Relaxed structures from a DFT study of H on O's site in HfO2 (Pca21)

They can include metastable forms and reference structures, such as a clean host or a free molecule. Learned potentials proposed many of the starting structures, and made any amorphous part.

A periodic cell (HHf32O63, charge -2, net moment 1 μB), relaxed in DD-RSH-CAM:
96
Lattice="10.4923 0 0 5.2462 -10.0601 0 5.2462 0 -10.1175" pbc="T T T"
Hf 10.654 -8.86 -10.056
Hf 15.887 -8.847 -10.084
Hf 18.563 -6.21 -10.056
Hf 15.89 -3.87 -10.102
Hf 8.022 -1.177 -10.098
Hf 13.242 -1.218 -10.043
O 14.552 -9.912 -8.851
O 11.887 -5.169 -8.942
O 17.159 -5.194 -8.86
O 14.529 -4.906 -8.862
O 19.791 -9.889 -8.824
O 9.293 -4.797 -8.826
O 6.673 -0.165 -8.836
O 11.932 -0.103 -8.84
O 13.906 -7.317 -8.457
O 11.251 -2.715 -8.478
O 11.241 -7.861 -8.297
O 16.478 -7.837 -8.311
O 8.619 -7.188 -8.298
O 5.949 -2.861 -8.303
O 8.563 -2.172 -8.31
O 13.808 -2.187 -8.273
Hf 12.927 -8.858 -7.566
Hf 18.219 -8.84 -7.578
Hf 15.536 -6.196 -7.575
Hf 7.711 -3.865 -7.583
Hf 5.048 -1.204 -7.559
Hf 10.325 -1.177 -7.587
Hf 12.829 -3.933 -7.489
Hf 10.486 -6.06 -7.435
H 12.542 -5.994 -6.972
O 9.065 -9.865 -6.303
O 14.316 -9.861 -6.315
O 6.452 -5.222 -6.338
O 9.045 -4.868 -6.293
O 14.371 -4.757 -6.279
O 6.444 -0.207 -6.314
O 11.69 -0.186 -6.313
O 7.144 -7.895 -5.776
O 15 -7.213 -5.821
O 7.142 -2.861 -5.781
O 9.74 -2.159 -5.823
O 12.398 -7.966 -5.705
O 9.802 -7.198 -5.716
O 12.379 -2.865 -5.736
O 4.529 -2.137 -5.742
Hf 15.881 -8.893 -5.055
Hf 13.24 -6.193 -5.099
Hf 5.398 -3.858 -5.059
Hf 10.629 -3.871 -5.1
Hf 8.027 -1.17 -5.058
Hf 10.65 -8.902 -5.031
Hf 8.023 -6.217 -5.049
Hf 13.264 -1.171 -5.037
O 9.26 -9.883 -3.773
O 14.518 -9.884 -3.781
O 6.625 -5.213 -3.822
O 11.879 -5.194 -3.82
O 9.239 -4.861 -3.791
O 14.497 -4.849 -3.782
O 6.648 -0.189 -3.77
O 11.885 -0.173 -3.783
O 5.932 -7.874 -3.277
O 5.931 -2.852 -3.258
O 8.568 -2.182 -3.272
O 11.176 -7.896 -3.226
O 8.547 -7.21 -3.246
O 13.8 -7.22 -3.245
O 11.195 -2.838 -3.199
O 3.311 -2.169 -3.247
Hf 7.676 -3.862 -2.551
Hf 7.668 -8.881 -2.51
Hf 12.926 -8.882 -2.491
Hf 5.032 -6.207 -2.536
Hf 10.309 -6.194 -2.545
Hf 12.907 -3.854 -2.527
Hf 5.057 -1.174 -2.507
Hf 10.289 -1.186 -2.49
O 9.027 -9.876 -1.253
O 6.433 -5.205 -1.311
O 11.672 -5.2 -1.277
O 3.808 -4.859 -1.251
O 9.056 -4.838 -1.268
O 14.263 -9.908 -1.23
O 1.163 -0.167 -1.242
O 6.388 -0.152 -1.237
O 9.775 -7.202 -0.781
O 7.139 -2.833 -0.797
O 4.495 -2.177 -0.75
O 7.13 -7.873 -0.743
O 12.4 -7.865 -0.701
O 4.525 -7.22 -0.74
O 1.893 -2.855 -0.704
O 9.759 -2.183 -0.693
Hf 8.036 -6.202 -0.007
Hf 5.406 -3.85 -0.015

A periodic cell (HHf32O63, charge -3), relaxed in DD-RSH-CAM:
96
Lattice="10.4923 0 0 5.2462 -10.0601 0 5.2462 0 -10.1175" pbc="T T T"
Hf 10.673 -8.89 -10.057
Hf 18.563 -6.209 -10.068
Hf 15.916 -3.878 -10.101
Hf 15.837 -8.769 -9.975
Hf 13.222 -1.251 -9.991
Hf 8.038 -1.183 -10.047
O 14.654 -10.049 -8.866
O 11.903 -5.218 -8.92
O 17.197 -5.159 -8.905
O 14.495 -4.917 -8.868
O 19.834 -9.898 -8.803
O 9.328 -4.814 -8.845
O 6.725 -0.116 -8.813
O 11.995 -0.066 -8.81
O 14.096 -7.546 -8.739
O 11.372 -2.642 -8.607
O 11.253 -7.831 -8.295
O 8.654 -7.184 -8.29
O 5.988 -2.84 -8.322
O 8.615 -2.24 -8.298
O 16.514 -7.821 -8.228
O 13.88 -2.218 -8.25
Hf 18.243 -8.836 -7.553
Hf 7.706 -3.9 -7.581
Hf 10.372 -1.22 -7.576
Hf 12.948 -8.679 -7.458
Hf 15.37 -6.243 -7.491
Hf 10.444 -6.092 -7.497
Hf 12.883 -3.978 -7.51
Hf 5.106 -1.187 -7.544
H 10.965 -4.157 -7.07
O 9.094 -9.87 -6.287
O 14.349 -9.85 -6.32
O 6.455 -5.249 -6.349
O 9.046 -4.914 -6.303
O 14.434 -4.676 -6.265
O 6.476 -0.187 -6.291
O 11.727 -0.217 -6.3
O 7.163 -2.863 -5.786
O 12.409 -2.867 -5.764
O 9.763 -2.164 -5.799
O 7.18 -7.937 -5.734
O 9.825 -7.209 -5.74
O 15.05 -7.24 -5.714
O 4.579 -2.113 -5.72
O 12.405 -7.991 -5.591
Hf 13.263 -6.187 -5.159
Hf 8.016 -6.233 -5.059
Hf 5.43 -3.862 -5.051
Hf 10.69 -3.907 -5.118
Hf 8.05 -1.159 -5.063
Hf 10.653 -8.917 -4.998
Hf 15.912 -8.942 -5.031
Hf 13.297 -1.191 -5.036
O 14.531 -9.903 -3.764
O 6.639 -5.225 -3.824
O 11.888 -5.203 -3.845
O 9.253 -4.853 -3.824
O 14.514 -4.865 -3.782
O 11.905 -0.2 -3.768
O 9.268 -9.892 -3.748
O 6.657 -0.211 -3.738
O 5.94 -7.902 -3.259
O 8.551 -7.214 -3.269
O 3.321 -2.188 -3.255
O 8.577 -2.191 -3.279
O 11.17 -7.911 -3.209
O 13.796 -7.236 -3.161
O 5.941 -2.857 -3.244
O 11.195 -2.858 -3.236
Hf 10.326 -6.19 -2.585
Hf 7.689 -3.865 -2.571
Hf 7.68 -8.893 -2.506
Hf 5.02 -6.244 -2.536
Hf 12.927 -3.868 -2.537
Hf 5.068 -1.172 -2.469
Hf 10.287 -1.212 -2.477
Hf 12.904 -8.891 -2.442
O 6.448 -5.217 -1.31
O 11.678 -5.199 -1.304
O 3.815 -4.872 -1.257
O 9.07 -4.84 -1.291
O 8.985 -9.899 -1.23
O 14.242 -9.937 -1.204
O 1.144 -0.174 -1.234
O 6.341 -0.133 -1.187
O 9.788 -7.196 -0.876
O 7.119 -7.866 -0.774
O 7.16 -2.838 -0.838
O 4.488 -2.222 -0.768
O 12.389 -7.861 -0.655
O 4.54 -7.232 -0.71
O 1.892 -2.848 -0.729
O 9.761 -2.202 -0.688
Hf 8.065 -6.221 -0.063
Hf 5.434 -3.857 -0.039

A periodic cell (HHf32O63, charge -3, net moment 2 μB), relaxed in DD-RSH-CAM:
96
Lattice="10.4923 0 0 5.2462 -10.0601 0 5.2462 0 -10.1175" pbc="T T T"
Hf 10.664 -8.883 -10.057
Hf 15.906 -8.855 -10.059
Hf 18.571 -6.216 -10.058
Hf 15.91 -3.878 -10.089
Hf 8.053 -1.195 -10.083
Hf 13.254 -1.246 -10.018
O 11.916 -5.206 -8.887
O 17.179 -5.197 -8.852
O 14.535 -4.905 -8.866
O 14.593 -9.944 -8.833
O 19.821 -9.899 -8.814
O 9.313 -4.801 -8.834
O 6.704 -0.174 -8.832
O 11.982 -0.084 -8.833
O 11.331 -2.648 -8.578
O 13.904 -7.335 -8.467
O 11.236 -7.881 -8.293
O 16.483 -7.834 -8.3
O 8.623 -7.195 -8.299
O 5.984 -2.86 -8.305
O 8.603 -2.201 -8.313
O 13.883 -2.208 -8.28
Hf 18.227 -8.837 -7.557
Hf 7.731 -3.886 -7.573
Hf 10.358 -1.21 -7.553
Hf 12.935 -8.854 -7.549
Hf 15.518 -6.194 -7.546
Hf 12.871 -3.945 -7.482
Hf 5.078 -1.209 -7.547
Hf 10.454 -6.102 -7.433
H 10.971 -4.196 -7.061
O 9.074 -9.88 -6.303
O 14.323 -9.862 -6.298
O 6.472 -5.24 -6.323
O 9.01 -4.904 -6.291
O 14.458 -4.697 -6.304
O 6.472 -0.207 -6.305
O 11.684 -0.143 -6.315
O 7.132 -7.893 -5.76
O 12.37 -7.917 -5.754
O 14.999 -7.207 -5.81
O 7.153 -2.864 -5.784
O 12.365 -2.733 -5.845
O 9.752 -2.188 -5.831
O 9.742 -7.273 -5.733
O 4.566 -2.12 -5.719
Hf 13.232 -6.122 -5.154
Hf 10.746 -3.985 -5.145
Hf 5.427 -3.859 -5.054
Hf 8.068 -1.198 -5.053
Hf 10.676 -8.907 -5.028
Hf 15.88 -8.884 -5.045
Hf 8.03 -6.228 -5.037
Hf 13.28 -1.161 -5.038
O 9.278 -9.876 -3.759
O 14.541 -9.905 -3.768
O 11.879 -5.263 -3.757
O 6.628 -5.226 -3.805
O 9.259 -4.875 -3.791
O 14.499 -4.842 -3.787
O 6.673 -0.208 -3.763
O 11.9 -0.181 -3.778
O 5.95 -7.885 -3.261
O 3.326 -2.179 -3.255
O 8.591 -2.198 -3.264
O 11.185 -7.921 -3.221
O 8.556 -7.218 -3.223
O 13.826 -7.246 -3.205
O 5.957 -2.86 -3.246
O 11.226 -2.866 -3.227
Hf 7.706 -3.882 -2.554
Hf 7.684 -8.896 -2.501
Hf 12.943 -8.894 -2.48
Hf 5.025 -6.223 -2.536
Hf 10.326 -6.203 -2.542
Hf 12.924 -3.867 -2.525
Hf 5.076 -1.181 -2.509
Hf 10.314 -1.217 -2.495
O 6.453 -5.228 -1.289
O 11.688 -5.209 -1.252
O 3.824 -4.876 -1.253
O 9.077 -4.854 -1.267
O 9.04 -9.895 -1.238
O 14.275 -9.931 -1.219
O 1.178 -0.186 -1.24
O 6.394 -0.17 -1.221
O 9.791 -7.216 -0.767
O 7.177 -2.855 -0.815
O 4.51 -2.211 -0.77
O 7.146 -7.894 -0.732
O 12.413 -7.874 -0.694
O 4.542 -7.232 -0.722
O 1.913 -2.86 -0.709
O 9.783 -2.203 -0.701
Hf 8.049 -6.219 -0.008
Hf 5.44 -3.861 -0.013
